Relaxed structures: SrAuZn2Sn

In SrAuZn2Sn, every Sr atom was replaced by Na, Ca, Ba or La. Each began in the structure of SrAuZn2Sn, and the atoms and the lattice relaxed within its symmetry.

SrAuZn2Sn (I4mm), relaxed in AM05 (VASP):
{"group": "I4mm", "cell": {"a": 4.461, "c": 11.17}, "sites": [["Au", "2a", 0, 0, 0.62], ["Sn", "2a", 0, 0, 0.3778], ["Sr", "2a", 0, 0, 0.9999], ["Zn", "4b", 0, 0.5, 0.2398]]}

SrAuZn2Sn (I4mm), relaxed in SG4 (VASP):
{"group": "I4mm", "cell": {"a": 4.449, "c": 11.182}, "sites": [["Au", "2a", 0, 0, 0.6196], ["Sn", "2a", 0, 0, 0.3778], ["Sr", "2a", 0, 0, 0.9997], ["Zn", "4b", 0, 0.5, 0.2401]]}

SrAuZn2Sn (I4mm), relaxed in r2SCAN+SOC (our DFT code):
{"group": "I4mm", "cell": {"a": 4.482, "c": 11.225}, "sites": [["Au", "2a", 0, 0, 0.6206], ["Sn", "2a", 0, 0, 0.3769], ["Sr", "2a", 0, 0, 0], ["Zn", "4b", 0, 0.5, 0.2398]]}

SrAuZn2Sn (I4mm), relaxed in HISS (our DFT code):
{"group": "I4mm", "cell": {"a": 4.506, "c": 11.288}, "sites": [["Au", "2a", 0, 0, 0.6189], ["Sn", "2a", 0, 0, 0.3772], ["Sr", "2a", 0, 0, 0.9982], ["Zn", "4b", 0, 0.5, 0.2414]]}

SrAuZn2Sn (I4mm), relaxed in HSE06 (our DFT code):
{"group": "I4mm", "cell": {"a": 4.524, "c": 11.301}, "sites": [["Au", "2a", 0, 0, 0.6197], ["Sn", "2a", 0, 0, 0.3778], ["Sr", "2a", 0, 0, 0.9983], ["Zn", "4b", 0, 0.5, 0.2407]]}

SrAuZn2Sn (I4mm), relaxed in WC (SIESTA):
{"group": "I4mm", "cell": {"a": 4.402, "c": 11.38}, "sites": [["Au", "2a", 0, 0, 0.6185], ["Sn", "2a", 0, 0, 0.3783], ["Sr", "2a", 0, 0, 0.9996], ["Zn", "4b", 0, 0.5, 0.2404]]}

NaAuZn2Sn (I4mm), relaxed in PBEsol (our DFT code):
{"group": "I4mm", "cell": {"a": 3.993, "c": 12.671}, "sites": [["Au", "2a", 0, 0, 0.6013], ["Na", "2a", 0, 0, 0.0188], ["Sn", "2a", 0, 0, 0.3869], ["Zn", "4b", 0, 0.5, 0.2351]]}

NaAuZn2Sn (I4mm), relaxed in AM05 (VASP):
{"group": "I4mm", "cell": {"a": 4.005, "c": 12.678}, "sites": [["Au", "2a", 0, 0, 0.601], ["Na", "2a", 0, 0, 0.019], ["Sn", "2a", 0, 0, 0.387], ["Zn", "4b", 0, 0.5, 0.235]]}

NaAuZn2Sn (I4mm), relaxed in SG4 (VASP):
{"group": "I4mm", "cell": {"a": 3.974, "c": 12.74}, "sites": [["Au", "2a", 0, 0, 0.6007], ["Na", "2a", 0, 0, 0.0182], ["Sn", "2a", 0, 0, 0.3876], ["Zn", "4b", 0, 0.5, 0.2354]]}

NaAuZn2Sn (I4mm), relaxed in r2SCAN+SOC (our DFT code):
{"group": "I4mm", "cell": {"a": 4.048, "c": 12.546}, "sites": [["Au", "2a", 0, 0, 0.6025], ["Na", "2a", 0, 0, 0.0181], ["Sn", "2a", 0, 0, 0.3862], ["Zn", "4b", 0, 0.5, 0.2352]]}

NaAuZn2Sn (I4mm), relaxed in HISS (our DFT code):
{"group": "I4mm", "cell": {"a": 4.027, "c": 12.848}, "sites": [["Au", "2a", 0, 0, 0.6], ["Na", "2a", 0, 0, 0.0178], ["Sn", "2a", 0, 0, 0.3882], ["Zn", "4b", 0, 0.5, 0.2356]]}

NaAuZn2Sn (I4mm), relaxed in HSE06 (our DFT code):
{"group": "I4mm", "cell": {"a": 4.041, "c": 12.89}, "sites": [["Au", "2a", 0, 0, 0.6002], ["Na", "2a", 0, 0, 0.0184], ["Sn", "2a", 0, 0, 0.3885], ["Zn", "4b", 0, 0.5, 0.235]]}

CaAuZn2Sn (I4mm), relaxed in AM05 (VASP):
{"group": "I4mm", "cell": {"a": 4.228, "c": 11.755}, "sites": [["Au", "2a", 0, 0, 0.6094], ["Ca", "2a", 0, 0, 0.0091], ["Sn", "2a", 0, 0, 0.3814], ["Zn", "4b", 0, 0.5, 0.2387]]}

CaAuZn2Sn (I4mm), relaxed in SG4 (VASP):
{"group": "I4mm", "cell": {"a": 4.218, "c": 11.777}, "sites": [["Au", "2a", 0, 0, 0.6094], ["Ca", "2a", 0, 0, 0.008], ["Sn", "2a", 0, 0, 0.3817], ["Zn", "4b", 0, 0.5, 0.2391]]}

CaAuZn2Sn (I4mm), relaxed in HISS (our DFT code):
{"group": "I4mm", "cell": {"a": 4.27, "c": 11.893}, "sites": [["Au", "2a", 0, 0, 0.6083], ["Ca", "2a", 0, 0, 0.0073], ["Sn", "2a", 0, 0, 0.3816], ["Zn", "4b", 0, 0.5, 0.24]]}

BaAuZn2Sn (I4mm), relaxed in AM05 (VASP):
{"group": "I4mm", "cell": {"a": 4.61, "c": 11.046}, "sites": [["Au", "2a", 0, 0, 0.6259], ["Ba", "2a", 0, 0, 0.9957], ["Sn", "2a", 0, 0, 0.3753], ["Zn", "4b", 0, 0.5, 0.2402]]}

BaAuZn2Sn (I4mm), relaxed in SG4 (VASP):
{"group": "I4mm", "cell": {"a": 4.595, "c": 11.04}, "sites": [["Au", "2a", 0, 0, 0.6254], ["Ba", "2a", 0, 0, 0.9958], ["Sn", "2a", 0, 0, 0.3751], ["Zn", "4b", 0, 0.5, 0.2405]]}

BaAuZn2Sn (I4mm), relaxed in r2SCAN+SOC (our DFT code):
{"group": "I4mm", "cell": {"a": 4.631, "c": 11.192}, "sites": [["Au", "2a", 0, 0, 0.6266], ["Ba", "2a", 0, 0, 0.9967], ["Sn", "2a", 0, 0, 0.3738], ["Zn", "4b", 0, 0.5, 0.24]]}

BaAuZn2Sn (I4mm), relaxed in HISS (our DFT code):
{"group": "I4mm", "cell": {"a": 4.64, "c": 11.299}, "sites": [["Au", "2a", 0, 0, 0.6236], ["Ba", "2a", 0, 0, 0.9961], ["Sn", "2a", 0, 0, 0.3746], ["Zn", "4b", 0, 0.5, 0.2414]]}

BaAuZn2Sn (I4mm), relaxed in HSE06 (our DFT code):
{"group": "I4mm", "cell": {"a": 4.66, "c": 11.297}, "sites": [["Au", "2a", 0, 0, 0.6244], ["Ba", "2a", 0, 0, 0.9958], ["Sn", "2a", 0, 0, 0.3754], ["Zn", "4b", 0, 0.5, 0.2408]]}

LaAuZn2Sn (I4mm), relaxed in AM05 (VASP):
{"group": "I4mm", "cell": {"a": 4.406, "c": 11.079}, "sites": [["Au", "2a", 0, 0, 0.6216], ["La", "2a", 0, 0, 0.9963], ["Sn", "2a", 0, 0, 0.3818], ["Zn", "4b", 0, 0.5, 0.2388]]}

LaAuZn2Sn (I4mm), relaxed in SG4 (VASP):
{"group": "I4mm", "cell": {"a": 4.397, "c": 11.096}, "sites": [["Au", "2a", 0, 0, 0.6211], ["La", "2a", 0, 0, 0.9965], ["Sn", "2a", 0, 0, 0.3815], ["Zn", "4b", 0, 0.5, 0.2391]]}

LaAuZn2Sn (I4mm), relaxed in r2SCAN+SOC (our DFT code):
{"group": "I4mm", "cell": {"a": 4.424, "c": 11.249}, "sites": [["Au", "2a", 0, 0, 0.6209], ["La", "2a", 0, 0, 0.9988], ["Sn", "2a", 0, 0, 0.3811], ["Zn", "4b", 0, 0.5, 0.2382]]}

LaAuZn2Sn (I4mm), relaxed in HISS (our DFT code):
{"group": "I4mm", "cell": {"a": 4.428, "c": 11.302}, "sites": [["Au", "2a", 0, 0, 0.6207], ["La", "2a", 0, 0, 0.9938], ["Sn", "2a", 0, 0, 0.3827], ["Zn", "4b", 0, 0.5, 0.24]]}

LaAuZn2Sn (I4mm), relaxed in HSE06 (our DFT code):
{"group": "I4mm", "cell": {"a": 4.439, "c": 11.333}, "sites": [["Au", "2a", 0, 0, 0.621], ["La", "2a", 0, 0, 0.9939], ["Sn", "2a", 0, 0, 0.3834], ["Zn", "4b", 0, 0.5, 0.2395]]}

LaAuZn2Sn (I4mm), relaxed in WC (SIESTA):
{"group": "I4mm", "cell": {"a": 4.376, "c": 11.275}, "sites": [["Au", "2a", 0, 0, 0.6184], ["La", "2a", 0, 0, 0.0023], ["Sn", "2a", 0, 0, 0.38], ["Zn", "4b", 0, 0.5, 0.2382]]}

NaAuZn2Sn (I4mm), held on the lattice of SrAuZn2Sn, relaxed in r2SCAN (our DFT code):
{"group": "I4mm", "cell": {"a": 4.481, "c": 11.277}, "sites": [["Au", "2a", 0, 0, 0.6164], ["Na", "2a", 0, 0, 0.0074], ["Sn", "2a", 0, 0, 0.376], ["Zn", "4b", 0, 0.5, 0.2387]]}

NaAuZn2Sn (I4mm), held on the lattice of SrAuZn2Sn, relaxed in PBEsol (our DFT code):
{"group": "I4mm", "cell": {"a": 4.446, "c": 11.179}, "sites": [["Au", "2a", 0, 0, 0.6164], ["Na", "2a", 0, 0, 0.0085], ["Sn", "2a", 0, 0, 0.3769], ["Zn", "4b", 0, 0.5, 0.2377]]}

NaAuZn2Sn (I4mm), held on the lattice of SrAuZn2Sn, relaxed in AM05 (VASP):
{"group": "I4mm", "cell": {"a": 4.461, "c": 11.171}, "sites": [["Au", "2a", 0, 0, 0.6162], ["Na", "2a", 0, 0, 0.0086], ["Sn", "2a", 0, 0, 0.3769], ["Zn", "4b", 0, 0.5, 0.2377]]}

NaAuZn2Sn (I4mm), held on the lattice of SrAuZn2Sn, relaxed in SG4 (VASP):
{"group": "I4mm", "cell": {"a": 4.449, "c": 11.183}, "sites": [["Au", "2a", 0, 0, 0.6164], ["Na", "2a", 0, 0, 0.0072], ["Sn", "2a", 0, 0, 0.3776], ["Zn", "4b", 0, 0.5, 0.238]]}

NaAuZn2Sn (I4mm), held on the lattice of SrAuZn2Sn, relaxed in r2SCAN+SOC (our DFT code):
{"group": "I4mm", "cell": {"a": 4.482, "c": 11.225}, "sites": [["Au", "2a", 0, 0, 0.617], ["Na", "2a", 0, 0, 0.0073], ["Sn", "2a", 0, 0, 0.3766], ["Zn", "4b", 0, 0.5, 0.2381]]}

NaAuZn2Sn (I4mm), held on the lattice of SrAuZn2Sn, relaxed in HISS (our DFT code):
{"group": "I4mm", "cell": {"a": 4.506, "c": 11.288}, "sites": [["Au", "2a", 0, 0, 0.6154], ["Na", "2a", 0, 0, 0.0052], ["Sn", "2a", 0, 0, 0.3766], ["Zn", "4b", 0, 0.5, 0.24]]}

NaAuZn2Sn (I4mm), held on the lattice of SrAuZn2Sn, relaxed in HSE06 (our DFT code):
{"group": "I4mm", "cell": {"a": 4.524, "c": 11.298}, "sites": [["Au", "2a", 0, 0, 0.6163], ["Na", "2a", 0, 0, 0.0058], ["Sn", "2a", 0, 0, 0.3776], ["Zn", "4b", 0, 0.5, 0.2387]]}
